Relaxed structures: HfTi2N3

One point defect at a time was put into HfTi2N3: Ti vacancy (site 3 of 3); Hf vacancy. The perfect cell has 48 atoms. Its lattice was held, and the atoms relaxed.

HfTi2N3 (P-3m1), relaxed in PBEsol (VASP):
{"group": "P-3m1", "cell": {"a": 3.055, "c": 14.877}, "sites": [["Hf", "2d", "1/3", "2/3", 0.3304], ["N", "2c", 0, 0, 0.2417], ["N", "2d", "1/3", "2/3", 0.08], ["N", "2d", "1/3", "2/3", 0.5815], ["Ti", "1a", 0, 0, 0], ["Ti", "1b", 0, 0, 0.5], ["Ti", "2d", "1/3", "2/3", 0.8404]]}

A neutral Ti vacancy (site 3 of 3) in HfTi2N3 (P-3m1), 48-atom cell, relaxed in PBEsol (VASP):
{"group": "P-3m1", "cell": {"a": 6.109, "c": 14.877}, "sites": [["Hf", "2d", "1/3", "2/3", 0.3289], ["Hf", "6i", 0.1662, 0.3324, 0.6696], ["N", "2c", 0, 0, 0.2402], ["N", "2d", "1/3", "2/3", 0.0799], ["N", "2d", "1/3", "2/3", 0.5819], ["N", "6i", 0.0018, 0.5009, 0.2412], ["N", "6i", 0.1672, 0.3343, 0.4185], ["N", "6i", 0.1729, 0.3457, 0.9176], ["Ti", "1b", 0, 0, 0.5], ["Ti", "2d", "1/3", "2/3", 0.8365], ["Ti", "3e", 0, 0.5, 0], ["Ti", "3f", 0, 0.5, 0.5], ["Ti", "6i", 0.1617, 0.3233, 0.1548]]}

A neutral Hf vacancy in HfTi2N3 (P-3m1), 48-atom cell, relaxed in PBEsol (VASP):
{"group": "P3m1", "cell": {"a": 6.109, "c": 14.877}, "sites": [["Hf", "1b", "1/3", "2/3", 0.6683], ["Hf", "3d", 0.0002, 0.5001, 0.3302], ["Hf", "3d", 0.3324, 0.1662, 0.6695], ["N", "1a", 0, 0, 0.0813], ["N", "1a", 0, 0, 0.5804], ["N", "1b", "1/3", "2/3", 0.4178], ["N", "1b", "1/3", "2/3", 0.9204], ["N", "1c", "2/3", "1/3", 0.2426], ["N", "1c", "2/3", "1/3", 0.7577], ["N", "3d", 0.0014, 0.5007, 0.5806], ["N", "3d", 0.1672, 0.3343, 0.7581], ["N", "3d", 0.1715, 0.3431, 0.2399], ["N", "3d", 0.3343, 0.1671, 0.92], ["N", "3d", 0.3429, 0.1715, 0.4203], ["N", "3d", 0.501, 0.0021, 0.0809], ["Ti", "1a", 0, 0, 0.8406], ["Ti", "1b", "1/3", "2/3", 0.1553], ["Ti", "1c", "2/3", "1/3", 0.0019], ["Ti", "1c", "2/3", "1/3", 0.5038], ["Ti", "3d", 0.0001, 0.5, 0.8408], ["Ti", "3d", 0.1611, 0.3221, 0.4958], ["Ti", "3d", 0.1653, 0.3306, 0.9997], ["Ti", "3d", 0.3228, 0.1614, 0.164]]}
